Relaxed structures: Mg2CdZnTe4

One point defect at a time was put into Mg2CdZnTe4: Te-on-Mg antisite (site 1 of 2); Te vacancy (next to 1 Cd, 1 Mg and 2 Zn). The perfect cell has 32 atoms. Its lattice was held, and the atoms relaxed.

A neutral Te-on-Mg antisite (site 1 of 2) in Mg2CdZnTe4 (Pm), 32-atom cell, relaxed in PBEsol (VASP):
32
Lattice="5.2015 0 7.3516 -2.5931 8.9881 7.3463 -2.5931 -8.9881 7.3463" pbc="T T T"
Te -0.08 0 1.046
Mg -1.267 -2.202 3.694
Mg -1.267 2.202 3.694
Te 1.346 -2.2 4.605
Te 1.346 2.2 4.605
Zn 1.134 -2.242 7.212
Zn 1.134 2.242 7.212
Mg -2.563 -4.53 7.276
Mg -2.563 4.53 7.276
Te 0.021 0 8.138
Te 0.083 -4.518 8.162
Te 0.083 4.518 8.162
Te 3.562 -2.463 8.318
Te 3.562 2.463 8.318
Cd 0.06 -4.487 11.005
Cd -0.026 0 10.974
Cd 0.06 4.487 11.005
Te 2.693 -4.522 11.903
Te 2.583 0 11.942
Te 2.693 4.522 11.903
Te -1.333 -2.267 11.959
Te -1.333 2.267 11.959
Zn -1.266 -2.282 14.589
Zn -1.266 2.282 14.589
Mg 2.533 0 14.685
Te 1.221 -2.301 15.5
Te 1.221 2.301 15.5
Te -2.268 0 15.614
Mg 1.268 -2.155 18.272
Mg 1.268 2.155 18.272
Cd -2.255 0 18.455
Te 0.248 0 19.523

A neutral Te vacancy (next to 1 Cd, 1 Mg and 2 Zn) in Mg2CdZnTe4 (Pm), 32-atom cell, relaxed in PBEsol (VASP):
31
Lattice="5.2015 0 7.3516 -2.5931 8.9881 7.3463 -2.5931 -8.9881 7.3463" pbc="T T T"
Mg -1.213 -2.276 3.713
Mg -1.213 2.276 3.713
Te 1.383 -2.063 4.638
Te 1.383 2.063 4.638
Zn 1.362 -2.148 7.281
Zn 1.362 2.148 7.281
Mg -2.608 -4.522 7.414
Mg -2.608 4.522 7.414
Te 0.083 -4.34 8.249
Te 0.071 0 8.231
Te 0.083 4.34 8.249
Te 3.831 -2.21 8.282
Te 3.831 2.21 8.282
Cd -0.036 -4.573 11.096
Cd 0.07 0 11.064
Cd -0.036 4.573 11.096
Te 2.608 -4.462 12.016
Te 2.681 0 11.977
Te 2.608 4.462 12.016
Te -1.351 -2.241 12.065
Te -1.351 2.241 12.065
Zn -1.009 -2.812 14.562
Zn -1.009 2.812 14.562
Mg 2.589 0 14.713
Mg -4.983 0 14.824
Te 1.235 -2.243 15.718
Te 1.235 2.243 15.718
Cd -3.118 0 17.122
Mg 1.16 -2.149 18.555
Mg 1.16 2.149 18.555
Te -0.253 0 19.414
